Relaxed structures: In3Cu5O4

In In3Cu5O4, every Cu atom was replaced by Li, Na or Ag. Each began in the structure of In3Cu5O4, and the atoms and the lattice relaxed within its symmetry.

In3Li5O4 (Pm), unstable to distortion according to a learned potential, relaxed in PBE (VASP):
{"group": "Pm", "cell": {"a": 5.572, "b": 6.288, "c": 5.998, "beta": 117.64}, "sites": [["In", "1b", 0.3555, 0.5, 0.381], ["In", "2c", 0.7544, 0.2556, 0.0512], ["Li", "1a", 0.2727, 0, 0.5482], ["Li", "1a", 0.2736, 0, 0.0762], ["Li", "1b", 0.1405, 0.5, 0.7908], ["Li", "2c", 0.801, 0.1801, 0.5922], ["O", "1a", 0.1029, 0, 0.7372], ["O", "1a", 0.5021, 0, 0.4128], ["O", "1b", 0.4726, 0.5, 0.0772], ["O", "1b", 0.7693, 0.5, 0.6898]]}

In3Ag5O4 (Pm), unstable to distortion according to a learned potential, relaxed in PBE (VASP):
{"group": "Pm", "cell": {"a": 4.019, "b": 6.634, "c": 8.385, "beta": 90.18}, "sites": [["Ag", "1a", 0.8303, 0, 0.7376], ["Ag", "1a", 0.8359, 0, 0.2568], ["Ag", "1b", 0.6536, 0.5, 0.2632], ["Ag", "2c", 0.2533, 0.2415, 0.4837], ["In", "1b", 0.6787, 0.5, 0.7076], ["In", "2c", 0.2078, 0.2427, 0.9445], ["O", "1a", 0.2991, 0, 0.1093], ["O", "1a", 0.5864, 0, 0.4939], ["O", "1b", 0.2526, 0.5, 0.0934], ["O", "1b", 0.9412, 0.5, 0.4818]]}
